Relaxed structures: InBi

Films of InBi with (100) faces were cut to different thicknesses. Each has the bulk's composition, and bare surfaces. The in-plane lattice was held at the bulk's, and all atoms relaxed.

InBi (P4/nmm), relaxed in PBE (GPAW):
{"group": "P4/nmm", "origin": 2, "cell": {"a": 4.948, "c": 5.084}, "sites": [["Bi", "2c", 0.25, 0.25, 0.6173], ["In", "2a", 0.25, 0.75, 0]]}

The (100) surface of InBi (P4/nmm), 5.0 Å film, relaxed in PBE (GPAW):
4
Lattice="4.9486 0 0 0 5.0827 0 0 0 15.4805" pbc="T T F"
In 2.474 0.041 6.371
Bi 0 2.849 6.747
Bi 2.474 2.234 8.734
In 0 5.041 9.11

The (100) surface of InBi (P4/nmm), 7.4 Å film, relaxed in PBE (GPAW):
6
Lattice="4.9486 0 0 0 5.0827 0 0 0 17.961" pbc="T T F"
In 2.474 5.068 6.524
Bi 0 2.931 6.704
In 0 0.054 8.981
Bi 2.474 2.326 8.981
Bi 0 2.931 11.257
In 2.474 5.068 11.437

The (100) surface of InBi (P4/nmm), 9.9 Å film, relaxed in PBE (GPAW):
8
Lattice="4.9486 0 0 0 5.0827 0 0 0 20.4415" pbc="T T F"
In 2.474 4.996 6.551
Bi 0 3.042 6.762
Bi 2.474 2.165 8.796
In 0 0.048 9.133
In 2.474 5.034 11.308
Bi 0 2.918 11.646
Bi 2.474 2.041 13.679
In 0 0.087 13.891
